Relaxed structures: ZrCoGe

In ZrCoGe, a fraction x of the Co atoms was replaced by Ni. Every composition used one cell of 12 atoms with 4 of these sites, and the atoms and the lattice relaxed.

ZrCoGe (P4/nmm), relaxed in PBEsol (Quantum ESPRESSO):
{"group": "P4/nmm", "origin": 2, "cell": {"a": 3.785, "c": 6.386}, "sites": [["Co", "2a", 0.25, 0.75, 0], ["Ge", "2c", 0.25, 0.25, 0.2302], ["Zr", "2c", 0.25, 0.25, 0.6781]]}

Zr2CoNiGe2 (P-4m2), spin-polarized, relaxed in PBEsol (Quantum ESPRESSO):
{"group": "P-4m2", "cell": {"a": 3.782, "c": 6.425}, "sites": [["Co", "1a", 0, 0, 0], ["Ge", "2g", 0, 0.5, 0.7646], ["Ni", "1b", 0.5, 0.5, 0], ["Zr", "2g", 0, 0.5, 0.3258]]}

ZrNiGe (P4/nmm), relaxed in PBEsol (Quantum ESPRESSO):
{"group": "P4/nmm", "origin": 2, "cell": {"a": 3.807, "c": 6.391}, "sites": [["Ge", "2c", 0.25, 0.25, 0.238], ["Ni", "2a", 0.25, 0.75, 0], ["Zr", "2c", 0.25, 0.25, 0.6753]]}
